Relaxed structures: MgNiZn

In MgNiZn at 3 GPa, every Mg atom was replaced by Al or Ca. Each began in the structure of MgNiZn, and the atoms and the lattice relaxed at 3 GPa within its symmetry.

AlNiZn (Imma), at 3 GPa, relaxed in PBEsol (VASP):
{"group": "Imma", "cell": {"a": 4.704, "b": 4.886, "c": 6.601}, "sites": [["Al", "4e", 0, 0.25, 0.1346], ["Ni", "4b", 0, 0, 0.5], ["Zn", "4d", 0.25, 0.25, 0.75]]}

CaNiZn (Imma), at 3 GPa, relaxed in PBEsol (VASP):
{"group": "Imma", "cell": {"a": 5.225, "b": 5.249, "c": 7.06}, "sites": [["Ca", "4e", 0, 0.25, 0.1332], ["Ni", "4b", 0, 0, 0.5], ["Zn", "4d", 0.25, 0.25, 0.75]]}
